Relaxed structures: Cd4SSeTe2

In Cd4SSeTe2, every Cd atom was replaced by Zn or Ge. Each began in the structure of Cd4SSeTe2, and the atoms and the lattice relaxed within its symmetry.

Cd4SSeTe2 (I-42m), relaxed in PBEsol (GPAW):
{"group": "I-42m", "cell": {"a": 6.217, "c": 12.372}, "sites": [["Cd", "8i", 0.2424, 0.2424, 0.6134], ["S", "2b", 0, 0, 0.5], ["Se", "2a", 0, 0, 0], ["Te", "4d", 0, 0.5, 0.25]]}

Cd4SSeTe2 (I-42m), relaxed in rVV10 (VASP):
{"group": "I-42m", "cell": {"a": 6.369, "c": 12.665}, "sites": [["Cd", "8i", 0.2421, 0.2421, 0.6133], ["S", "2b", 0, 0, 0.5], ["Se", "2a", 0, 0, 0], ["Te", "4d", 0, 0.5, 0.25]]}

Cd4SSeTe2 (I-42m), relaxed in vdW-DF3-opt2 (Quantum ESPRESSO):
{"group": "I-42m", "cell": {"a": 6.3, "c": 12.529}, "sites": [["Cd", "8i", 0.2424, 0.2424, 0.6131], ["S", "2b", 0, 0, 0.5], ["Se", "2a", 0, 0, 0], ["Te", "4d", 0, 0.5, 0.25]]}

Cd4SSeTe2 (I-42m), relaxed in LDA (Quantum ESPRESSO):
{"group": "I-42m", "cell": {"a": 6.168, "c": 12.273}, "sites": [["Cd", "8i", 0.2425, 0.2425, 0.6129], ["S", "2b", 0, 0, 0.5], ["Se", "2a", 0, 0, 0], ["Te", "4d", 0, 0.5, 0.25]]}

Cd4SSeTe2 (I-42m), relaxed in vdW-DF-C09 (SIESTA):
{"group": "I-42m", "cell": {"a": 6.277, "c": 12.496}, "sites": [["Cd", "8i", 0.242, 0.242, 0.6132], ["S", "2b", 0, 0, 0.5], ["Se", "2a", 0, 0, 0], ["Te", "4d", 0, 0.5, 0.25]]}

Zn4SSeTe2 (I-42m), relaxed in PBEsol (GPAW):
{"group": "I-42m", "cell": {"a": 5.79, "c": 11.514}, "sites": [["S", "2b", 0, 0, 0.5], ["Se", "2a", 0, 0, 0], ["Te", "4d", 0, 0.5, 0.25], ["Zn", "8i", 0.2411, 0.2411, 0.6127]]}

Ge4SSeTe2 (I-42m), unstable to distortion according to a learned potential, relaxed in LDA (Quantum ESPRESSO):
{"group": "I-42m", "cell": {"a": 5.388, "c": 15.045}, "sites": [["Ge", "8i", 0.2387, 0.2387, 0.6143], ["S", "2b", 0, 0, 0.5], ["Se", "2a", 0, 0, 0], ["Te", "4d", 0, 0.5, 0.25]]}

Ge4SSeTe2 (I-42m), unstable to distortion according to a learned potential, relaxed in vdW-DF-C09 (SIESTA):
{"group": "I-42m", "cell": {"a": 5.666, "c": 15.175}, "sites": [["Ge", "8i", 0.2397, 0.2397, 0.6136], ["S", "2b", 0, 0, 0.5], ["Se", "2a", 0, 0, 0], ["Te", "4d", 0, 0.5, 0.25]]}
